Crystal record: HgMg3Zn2S4Se2 (Cm)

This crystal was modelled from HgZn5S4Se2 (Cm; itself made from ZnS by substitution) by replacing 60% of the Zn by Mg in an ordered pattern.

Our DFT code relaxed the cell in r2SCAN, with our DFT code's soft PAW datasets, plane waves to 500 eV, Gaussian smearing of 0.02 eV. That geometry also served for the hybrid HSE06+D3(BJ)-ATM (our DFT code). A copy was also relaxed with PBE (our DFT code).

Computing times, on virtual CPUs of a shared Intel Xeon (Granite Rapids) server
Method | k-points | One run
r2SCAN (our DFT code) | 7×4×7 | 2.3 min on 4 CPUs
r2SCAN (VASP) | 7×4×7 | not given
PBE (our DFT code) | 7×4×7 | 3.7 min on 2 CPUs
r2SCAN+D4 (our DFT code) | 7×4×7 | 6.9 min on 1 CPU
HSE06+D3(BJ)-ATM (our DFT code) | 4×2×4 | 4.5 min on 4 CPUs
One run is the wall time to compute the 12-atom cell from scratch, at fixed geometry with those k-points, plus any analysis of its bands, orbitals and charges, which differs between methods.

Spin-orbit coupling is left out of the properties listed below, though the crystal holds Hg. The formation energy's elemental references include the S8 molecule.

The crystal is monoclinic (Cm). Its primitive cell in POSCAR format:
HgMg3Zn2S4Se2
1.0
-4.0147 0 0
0 -0.022 6.5632
2.0073 10.5656 0.0224
S Mg Zn Se Hg
4 3 2 2 1
Direct
0.4396 0.3844 0.8793
0.8852 0.8638 0.7703
0.2321 0.876 0.4641
0.1119 0.3969 0.2238
0.4349 0.0082 0.8698
0.2225 0.5025 0.445
0.5523 0.4856 0.1045
0.8902 0.5039 0.7805
0.7814 0.9859 0.5627
0.7823 0.3612 0.5647
0.5486 0.8753 0.0972
0.1191 0.0062 0.2382

Property | r2SCAN | HSE06+D3(BJ)-ATM | PBE
Band gap (eV) | 1.79 | 2.28 | 1.27
Formation energy (eV/atom) | −1.134 | n/a | −0.956
Volume per atom (Å³) | 23.20 | n/a | 23.81
Harmonic-mean electron mass (m_e) | 0.213 | n/a | 0.177
Harmonic-mean hole mass (m_e) | 0.54 | n/a | 0.49

In r2SCAN the gap is direct; the valence edge is mainly Se p.

At 0 K, the machine-learned potential PET-OMAD-S finds no imaginary vibration in a supercell of 48 atoms. Its r2SCAN energy of mixing from HgZn5S4Se2 and HgMg5S4Se2 in the Cm structure is +12 meV/atom.